Computed properties of AuBSe2 (P3m1)

AuBSe2 was derived from AuBO2 (P3m1; itself made from BeO by substitution) by replacing O by Se.

r2SCAN: meta-GGA DFT (our DFT code), gave the structure
PBEsol: plane-wave DFT (VASP), relaxed for itself

Computing times, on virtual CPUs of a shared Intel Xeon (Granite Rapids) server
Method | k-points | One run
r2SCAN (our DFT code) | 15×15×6 | 2.4 min on 1 CPU
r2SCAN (GPAW) | 15×15×6 | not given
PBEsol (VASP) | 15×15×6 | not given
HSE06 (VASP) | 8×8×3 | not given
One run is the wall time to compute the 4-atom cell from scratch, at fixed geometry with those k-points, plus any analysis of its bands, orbitals and charges, which differs between methods.

The cell's proportions changed by 42% as it relaxed. The density of states is a broadened average over interpolated bands, and can be 20% or more from the value at the Fermi level itself. The Fermi velocity is from interpolated bands, which at times puts it 10 to 20% too low.

Property | r2SCAN | PBEsol
Formation energy (eV/atom) | 0.218 | 0.238
Volume per atom (Å³) | 20.26 | 18.97
Density of states at E_F (states/eV per atom) | 0.27 | 0.25
Highest phonon at Γ (cm⁻¹) | 766 | n/a
Mean Fermi velocity (10⁵ m/s) | 7.9 | 8.7

It has no band gap in r2SCAN, and the states at the Fermi level are mainly Se p. With 20×20×8 k-points in place of 15×15×6, r2SCAN gives a mean Fermi velocity of 8.6 × 10⁵ m/s. The machine-learned potential SevenNet-0 has no result, as it relaxes the crystal to another structure.

At 0 K, r2SCAN finds a vibration that is very soft or unstable. In r2SCAN it is unstable against its elements.

The crystal is trigonal (P3m1). Its primitive cell in POSCAR format:
AuBSe2
1.0
3.0857 0 0
-1.5428 2.6723 0
0 0 9.8304
B Se Au
1 2 1
Direct
0.3333 0.6667 0.0289
0.3333 0.6667 0.2304
0.6667 0.3333 0.9298
0.6667 0.3333 0.5659